Relaxed structures: InScAsCl

Hydrostatic pressure was applied to InScAsCl. The atoms and the lattice relaxed at each pressure.

InScAsCl (R3m), unstable to distortion according to a learned potential, relaxed in r2SCAN+rVV10 (VASP):
{"group": "R3m", "cell": {"a": 4.046, "c": 24.637}, "sites": [["As", "3a", 0, 0, 0.3894], ["Cl", "3a", 0, 0, 0.201], ["In", "3a", 0, 0, 0.97], ["Sc", "3a", 0, 0, 0.1057]]}

InScAsCl (R3m), at 2 GPa, relaxed in rev-vdW-DF2 (VASP):
{"group": "R3m", "cell": {"a": 3.943, "c": 24.293}, "sites": [["As", "3a", 0, 0, 0.6121], ["Cl", "3a", 0, 0, 0.7965], ["In", "3a", 0, 0, 0.0322], ["Sc", "3a", 0, 0, 0.8931]]}

InScAsCl (R3m), at 2 GPa, relaxed in r2SCAN+rVV10 (VASP):
{"group": "R3m", "cell": {"a": 3.942, "c": 24.243}, "sites": [["As", "3a", 0, 0, 0.6124], ["Cl", "3a", 0, 0, 0.7968], ["In", "3a", 0, 0, 0.0314], ["Sc", "3a", 0, 0, 0.8935]]}

InScAsCl (R3m), at 4 GPa, relaxed in rev-vdW-DF2 (VASP):
{"group": "R3m", "cell": {"a": 3.841, "c": 24.13}, "sites": [["As", "3a", 0, 0, 0.6138], ["Cl", "3a", 0, 0, 0.7953], ["In", "3a", 0, 0, 0.0327], ["Sc", "3a", 0, 0, 0.8922]]}

InScAsCl (R3m), at 4 GPa, relaxed in r2SCAN+rVV10 (VASP):
{"group": "R3m", "cell": {"a": 3.851, "c": 24.046}, "sites": [["As", "3a", 0, 0, 0.3861], ["Cl", "3a", 0, 0, 0.2045], ["In", "3a", 0, 0, 0.9681], ["Sc", "3a", 0, 0, 0.1073]]}

InScAsCl (R3m), at 8 GPa, relaxed in rev-vdW-DF2 (VASP):
{"group": "R3m", "cell": {"a": 3.682, "c": 23.922}, "sites": [["As", "3a", 0, 0, 0.3839], ["Cl", "3a", 0, 0, 0.2062], ["In", "3a", 0, 0, 0.9667], ["Sc", "3a", 0, 0, 0.1092]]}

InScAsCl (R3m), at 8 GPa, relaxed in r2SCAN+rVV10 (VASP):
{"group": "R3m", "cell": {"a": 3.701, "c": 23.793}, "sites": [["As", "3a", 0, 0, 0.3837], ["Cl", "3a", 0, 0, 0.2062], ["In", "3a", 0, 0, 0.9674], ["Sc", "3a", 0, 0, 0.1086]]}
